Relaxed structures: CdZn4S4Se

In CdZn4S4Se, every Zn atom was replaced by Be or Mg. Each began in the structure of CdZn4S4Se, and the atoms and the lattice relaxed within its symmetry.

CdZn4S4Se (I-4m2), relaxed in SCAN+rVV10 (VASP):
{"group": "I-4m2", "cell": {"a": 3.88, "c": 27.737}, "sites": [["Cd", "2b", 0, 0, 0.5], ["S", "4f", 0, 0.5, 0.0575], ["S", "4f", 0, 0.5, 0.6508], ["Se", "2c", 0, 0.5, 0.25], ["Zn", "4e", 0, 0, 0.1039], ["Zn", "4e", 0, 0, 0.3022]]}

CdZn4S4Se (I-4m2), relaxed in LDA (CP2K):
{"group": "I-4m2", "cell": {"a": 3.848, "c": 27.499}, "sites": [["Cd", "2b", 0, 0, 0.5], ["S", "4f", 0, 0.5, 0.0576], ["S", "4f", 0, 0.5, 0.6509], ["Se", "2c", 0, 0.5, 0.25], ["Zn", "4e", 0, 0, 0.104], ["Zn", "4e", 0, 0, 0.3023]]}

CdBe4S4Se (I-4m2), relaxed in PBEsol (our DFT code):
{"group": "I-4m2", "cell": {"a": 3.557, "c": 26.065}, "sites": [["Be", "4e", 0, 0, 0.11], ["Be", "4e", 0, 0, 0.3001], ["Cd", "2b", 0, 0, 0.5], ["S", "4f", 0, 0.5, 0.0664], ["S", "4f", 0, 0.5, 0.6552], ["Se", "2c", 0, 0.5, 0.25]]}

CdMg4S4Se (I-4m2), relaxed in PBEsol (our DFT code):
{"group": "I-4m2", "cell": {"a": 4.069, "c": 28.576}, "sites": [["Cd", "2b", 0, 0, 0.5], ["Mg", "4e", 0, 0, 0.0996], ["Mg", "4e", 0, 0, 0.3038], ["S", "4f", 0, 0.5, 0.052], ["S", "4f", 0, 0.5, 0.6478], ["Se", "2c", 0, 0.5, 0.25]]}

CdMg4S4Se (I-4m2), relaxed in SCAN+rVV10 (VASP):
{"group": "I-4m2", "cell": {"a": 4.062, "c": 28.509}, "sites": [["Cd", "2b", 0, 0, 0.5], ["Mg", "4e", 0, 0, 0.1003], ["Mg", "4e", 0, 0, 0.3035], ["S", "4f", 0, 0.5, 0.0529], ["S", "4f", 0, 0.5, 0.6482], ["Se", "2c", 0, 0.5, 0.25]]}

CdMg4S4Se (I-4m2), relaxed in LDA (CP2K):
{"group": "I-4m2", "cell": {"a": 4.063, "c": 28.448}, "sites": [["Cd", "2b", 0, 0, 0.5], ["Mg", "4e", 0, 0, 0.0997], ["Mg", "4e", 0, 0, 0.3038], ["S", "4f", 0, 0.5, 0.0518], ["S", "4f", 0, 0.5, 0.6478], ["Se", "2c", 0, 0.5, 0.25]]}
